Relaxed structures: LiMgAs

In LiMgAs, a fraction x of the Mg atoms was replaced by Zn. Every composition used one cell of 12 atoms with 4 of these sites, and the atoms and the lattice relaxed.

LiMgAs (F-43m), relaxed in r2SCAN (VASP):
{"group": "F-43m", "cell": {"a": 6.155}, "sites": [["As", "4d", 0.25, 0.25, 0.75], ["Li", "4a", 0, 0, 0], ["Mg", "4b", 0, 0, 0.5]]}

Li4Mg3ZnAs4 (P-43m), relaxed in r2SCAN (VASP):
{"group": "P-43m", "cell": {"a": 6.097}, "sites": [["As", "4e", 0.2543, 0.2543, 0.7457], ["Li", "1a", 0, 0, 0], ["Li", "3c", 0, 0.5, 0.5], ["Mg", "3d", 0, 0, 0.5], ["Zn", "1b", 0.5, 0.5, 0.5]]}

Li4Mg3ZnAs4 (P-43m), relaxed in SCAN (VASP):
{"group": "P-43m", "cell": {"a": 6.092}, "sites": [["As", "4e", 0.2544, 0.2544, 0.7456], ["Li", "1a", 0, 0, 0], ["Li", "3c", 0, 0.5, 0.5], ["Mg", "3d", 0, 0, 0.5], ["Zn", "1b", 0.5, 0.5, 0.5]]}

Li2MgZnAs2 (P-4m2), relaxed in r2SCAN (VASP):
{"group": "P-4m2", "cell": {"a": 4.267, "c": 6.037}, "sites": [["As", "2g", 0, 0.5, 0.2583], ["Li", "1a", 0, 0, 0], ["Li", "1c", 0.5, 0.5, 0.5], ["Mg", "1b", 0.5, 0.5, 0], ["Zn", "1d", 0, 0, 0.5]]}

Li2MgZnAs2 (P-4m2), relaxed in SCAN (VASP):
{"group": "P-4m2", "cell": {"a": 4.26, "c": 6.024}, "sites": [["As", "2g", 0, 0.5, 0.2587], ["Li", "1a", 0, 0, 0], ["Li", "1c", 0.5, 0.5, 0.5], ["Mg", "1b", 0.5, 0.5, 0], ["Zn", "1d", 0, 0, 0.5]]}

Li4MgZn3As4 (P-43m), relaxed in r2SCAN (VASP):
{"group": "P-43m", "cell": {"a": 5.975}, "sites": [["As", "4e", 0.2459, 0.2459, 0.7541], ["Li", "1a", 0, 0, 0], ["Li", "3c", 0, 0.5, 0.5], ["Mg", "1b", 0.5, 0.5, 0.5], ["Zn", "3d", 0, 0, 0.5]]}

Li4MgZn3As4 (P-43m), relaxed in SCAN (VASP):
{"group": "P-43m", "cell": {"a": 5.951}, "sites": [["As", "4e", 0.2457, 0.2457, 0.7543], ["Li", "1a", 0, 0, 0], ["Li", "3c", 0, 0.5, 0.5], ["Mg", "1b", 0.5, 0.5, 0.5], ["Zn", "3d", 0, 0, 0.5]]}

LiZnAs (F-43m), relaxed in r2SCAN (VASP):
{"group": "F-43m", "cell": {"a": 5.906}, "sites": [["As", "4d", 0.25, 0.25, 0.75], ["Li", "4a", 0, 0, 0], ["Zn", "4b", 0, 0, 0.5]]}

LiZnAs (F-43m), relaxed in SCAN (VASP):
{"group": "F-43m", "cell": {"a": 5.882}, "sites": [["As", "4d", 0.25, 0.25, 0.75], ["Li", "4a", 0, 0, 0], ["Zn", "4b", 0, 0, 0.5]]}
